Crystal record: MoWSi3C5 (Cm)

MoWSi3C5 was built from W2Si3C5 (Imm2; itself made from SiC by substitution) by replacing 50% of the W by Mo in an ordered pattern.

We optimised the atoms and lattice with plane-wave r2SCAN in VASP, keeping the symmetry. We then ran all-electron LDA (FLEUR) on the result. For comparison we relaxed it with PBEsol (VASP) and the machine-learned potential MACE-MPA-0.

Computing times, on virtual CPUs of a shared Intel Xeon server
Method | k-points | One run
r2SCAN (VASP) | 10×10×10 | not given
r2SCAN (GPAW) | 10×10×10 | 15 min on 8 CPUs
PBEsol (VASP) | 10×10×10 | not given
LDA (FLEUR) | 10×10×10 | not given
OFR2 (VASP) | 10×10×10 | not given
MACE-MPA-0 | n/a | under 1 s on 1 CPU
One run is the wall time to compute the 10-atom cell from scratch, at fixed geometry with those k-points, plus any analysis of its bands, orbitals and charges, which differs between methods.

The formation energy's elemental references include diamond-cubic C. The density of states is a broadened average over interpolated bands, and can be 20% or more from the value at the Fermi level itself.

The crystal is monoclinic (Cm). Its primitive cell in POSCAR format:
MoWSi3C5
1.0
0 3.1718 0
0.0099 0 -4.7172
-7.6908 -1.5859 -2.3426
C Si Mo W
5 3 1 1
Direct
0.9991 0.9406 0.9982
0.6069 0.4149 0.2138
0.201 0.7887 0.4021
0.7998 0.1919 0.5997
0.3927 0.625 0.7854
0.5005 0.7217 0.001
0.7059 0.558 0.4118
0.2936 0.9686 0.5872
0.0874 0.1859 0.1749
0.913 0.3547 0.8259

Method | Formation energy (eV/atom) | Volume per atom (Å³) | Bulk modulus (GPa) | Density of states within 0.4 eV of E_F (states/eV per atom)
r2SCAN | 0.271 | 11.51 | n/a | 0.32
PBEsol | 0.336 | 11.38 | n/a | 0.41
MACE-MPA-0 | 0.193 | 11.55 | 178 | n/a
LDA | n/a | n/a | n/a | 0.37

It has no band gap in r2SCAN, and the states at the Fermi level are mainly Mo d and W d.

At 0 K, MACE-MPA-0 finds no imaginary vibration in a supercell of 80 atoms. In r2SCAN it is unstable against its elements.